Ag4FeSbO6 (C2/c)

The starting structure is that of Ag4CuTeO6 (C2/c), with Cu replaced by Fe, and Te replaced by Sb.

Method
VASP relaxed the atoms and the lattice in PBE+U, with PBE PAW potentials (O, Fe_pv, Ag, Sb), a 520 eV cutoff, Gaussian smearing of 0.05 eV, U = 5.3 eV on Fe d and 3×3×5 k-points along the computed cell's own vectors. r2SCAN was run once at that geometry, with no U, from the same starting spins. The spins are collinear and spin–orbit coupling is left out, so no moment has an orbital part. An atom's moment is the part within a sphere round it, so the atoms' moments needn't add up to the cell's. In a test, such moments on V to Ni lay typically 0.2 to 0.4 μB from measured ordered moments. In a test, a search of spin orders like the one below ended with antiparallel spins for three in four known antiferromagnets, and with parallel ones for seven in eight ferromagnets.

Computing times, on virtual CPUs of a shared Intel Xeon server
Method | k-points | Work | Runs | Total CPU time
PBE+U (VASP) | 3×3×5 | 1 cell of 24 atoms, relaxed | 5 | 2.3 h
r2SCAN (VASP) | 3×3×5 | 1 cell of 24 atoms, fixed geometry | 1 | 1.8 h
A total includes any relaxation, mostly from another method's geometry, and further runs for band edges, spin states, other properties or references, whose cells and meshes can differ.

The atoms moved far, or the cell changed much in shape, as it relaxed. So its bonds may not be those of the starting structure. The PBE+U formation energy is against the pure elements, each relaxed by the same method but with no U on Fe. It includes the fitted corrections of Wang et al. (2021) that the Materials Project uses: −0.687 eV for each O and −2.256 eV for each Fe. In a test on known compounds, such values lay typically 0.05 eV per atom from measured enthalpies, and over 0.18 in one case of ten. It doesn't show whether the crystal is stable against other compounds.

Structure
The crystal is monoclinic (C2/c). Its 24-atom cell in JSON:
{"lattice_angstrom": [[7.5456, -5.1749, -1.0857], [7.5456, 5.1749, -1.0857], [-2.3839, 0.0, 4.8837]], "species": ["O", "O", "O", "O", "O", "O", "O", "O", "O", "O", "O", "O", "Fe", "Fe", "Ag", "Ag", "Ag", "Ag", "Ag", "Ag", "Ag", "Ag", "Sb", "Sb"], "fractional": [[0.7254, 0.4581, 0.7476], [0.4581, 0.7254, 0.2476], [0.8431, 0.9978, 0.7895], [0.2746, 0.5419, 0.2524], [0.5419, 0.2746, 0.7524], [0.2942, 0.8786, 0.6976], [0.8786, 0.2942, 0.1976], [0.1214, 0.7058, 0.8024], [0.0022, 0.1569, 0.7105], [0.9978, 0.8431, 0.2895], [0.7058, 0.1214, 0.3024], [0.1569, 0.0022, 0.2105], [0.9199, 0.0801, 0.25], [0.0801, 0.9199, 0.75], [0.5663, 0.4337, 0.25], [0.1436, 0.349, 0.9782], [0.4337, 0.5663, 0.75], [0.349, 0.1436, 0.4782], [0.651, 0.8564, 0.5218], [0.8564, 0.651, 0.0218], [0.0, 0.5, 0.5], [0.5, 0.0, 0.0], [0.2334, 0.7666, 0.25], [0.7666, 0.2334, 0.75]]}

Spin moments in μB, in the same order of atoms:
PBE+U: 0.01 −0.01 0.01 −0.01 0.01 −0.09 0.09 −0.09 0.01 −0.01 0.09 −0.01 4.27 −4.27 0.01 0.00 −0.01 0.00 0.00 0.00 0.00 0.00 0.00 0.00
r2SCAN: 0.01 −0.01 0.02 −0.01 0.01 −0.12 0.12 −0.12 0.02 −0.02 0.12 −0.02 4.10 −4.10 0.01 0.00 −0.01 0.00 0.00 0.00 0.00 0.00 0.00 0.00

Results
Net spin moment of the 24-atom cell: PBE+U gives 0.00 μB, r2SCAN gives 0.00 μB
Formation energy: PBE+U gives −1.080 eV/atom
Volume: PBE+U gives 14.78 Å³ per atom

In PBE+U the state given has antiparallel spins that cancel, and a gap at the computed k-points. Its spins started with sizes of 5 μB on Fe. The crystal was first relaxed from a start with parallel spins, and one other pattern of signs was then tried at that geometry. That lay 10 meV per atom of Fe below the first state, so it was relaxed in its turn and is the one given. The first had parallel spins, with a net moment of 10.00 μB for this cell. An order that wasn't tried may lie lower. The relaxation kept the symmetry of the atoms and their starting spins. Any distortions of under 0.02 Å were then averaged out.